Computed properties of AlB6N6P (Fmm2)

The starting structure is that of BN (Fmm2), with 1/7 of the N replaced by P and 1/7 of the B replaced by Al in one ordered arrangement.

VASP relaxed the cell in PBE+D3(BJ), with PBE PAW potentials (B, N, Al, P), a 520 eV cutoff, Gaussian smearing of 0.1 eV.

Computing times, on virtual CPUs of a shared server
Method | k-points | One run
PBE+D3(BJ) (VASP) | 13×13×13 | 3.6 min on 8 CPUs
r2SCAN+D3(BJ) (VASP) | 13×13×13 | 13 min on 12 CPUs
One run is the wall time to compute the 14-atom cell from scratch, at fixed geometry with those k-points, plus any analysis of its bands, orbitals and charges, which differs between methods.

A machine-learned potential finds that this structure, once disturbed, distorts and gains at least 202 meV per atom. The density of states is a broadened average over interpolated bands, and can be 20% or more from the value at the Fermi level itself. The formation energy's elemental references include orthorhombic P.

The crystal is orthorhombic (Fmm2). Its primitive cell in POSCAR format:
AlB6N6P
1.0
2.6499 0 0
-1.3249 -3.3802 0
-1.3249 0 -16.6
B N Al P
6 6 1 1
Direct
0.0008 0 0.0016
0.5654 0 0.1307
0.1296 0 0.2593
0.7205 0 0.4411
0.2847 0 0.5694
0.436 0 0.8719
0.0864 0 0.1728
0.2408 0 0.4817
0.8055 0 0.611
0.3929 0 0.7858
0.9574 0 0.9147
0.5219 0 0.0439
0.8601 0 0.7202
0.6646 0 0.3292

Property | PBE+D3(BJ)
Formation energy (eV/atom) | −0.795
Volume per atom (Å³) | 10.62
Density of states within 0.4 eV of E_F (states/eV per atom) | 0.06

It has no band gap in PBE+D3(BJ), and the states at the Fermi level are mainly B p and P p. The tight-binding model GFN1-xTB disagrees on the volume per atom, giving 11.54 Å³.